Relaxed structures: ScCu2

In ScCu2, every Sc atom was replaced by Ga or Cd. Each began in the structure of ScCu2, and the atoms and the lattice relaxed within its symmetry.

ScCu2 (I4/mmm), relaxed in r2SCAN+rVV10 (VASP):
{"group": "I4/mmm", "cell": {"a": 3.262, "c": 8.316}, "sites": [["Cu", "4e", 0, 0, 0.3253], ["Sc", "2a", 0, 0, 0]]}

GaCu2 (I4/mmm), unstable to distortion according to a learned potential, relaxed in PBE (Quantum ESPRESSO):
{"group": "I4/mmm", "cell": {"a": 3.103, "c": 8.145}, "sites": [["Cu", "4e", 0, 0, 0.3311], ["Ga", "2a", 0, 0, 0]]}

GaCu2 (I4/mmm), unstable to distortion according to a learned potential, relaxed in r2SCAN+rVV10 (VASP):
{"group": "I4/mmm", "cell": {"a": 3.032, "c": 8.087}, "sites": [["Cu", "4e", 0, 0, 0.3319], ["Ga", "2a", 0, 0, 0]]}

CdCu2 (I4/mmm), unstable to distortion according to a learned potential, relaxed in PBEsol (VASP):
{"group": "I4/mmm", "cell": {"a": 3.028, "c": 9.215}, "sites": [["Cd", "2a", 0, 0, 0], ["Cu", "4e", 0, 0, 0.316]]}

CdCu2 (I4/mmm), unstable to distortion according to a learned potential, relaxed in r2SCAN+rVV10 (VASP):
{"group": "I4/mmm", "cell": {"a": 3.028, "c": 9.264}, "sites": [["Cd", "2a", 0, 0, 0], ["Cu", "4e", 0, 0, 0.3157]]}

CdCu2 (I4/mmm), held on the lattice of ScCu2, relaxed in r2SCAN (VASP):
{"group": "I4/mmm", "cell": {"a": 3.272, "c": 8.347}, "sites": [["Cd", "2a", 0, 0, 0], ["Cu", "4e", 0, 0, 0.3209]]}

CdCu2 (I4/mmm), held on the lattice of ScCu2, relaxed in PBEsol (VASP):
{"group": "I4/mmm", "cell": {"a": 3.254, "c": 8.259}, "sites": [["Cd", "2a", 0, 0, 0], ["Cu", "4e", 0, 0, 0.3219]]}

CdCu2 (I4/mmm), held on the lattice of ScCu2, relaxed in PBE (Quantum ESPRESSO):
{"group": "I4/mmm", "cell": {"a": 3.298, "c": 8.348}, "sites": [["Cd", "2a", 0, 0, 0], ["Cu", "4e", 0, 0, 0.3218]]}

CdCu2 (I4/mmm), held on the lattice of ScCu2, relaxed in r2SCAN+rVV10 (VASP):
{"group": "I4/mmm", "cell": {"a": 3.261, "c": 8.314}, "sites": [["Cd", "2a", 0, 0, 0], ["Cu", "4e", 0, 0, 0.321]]}
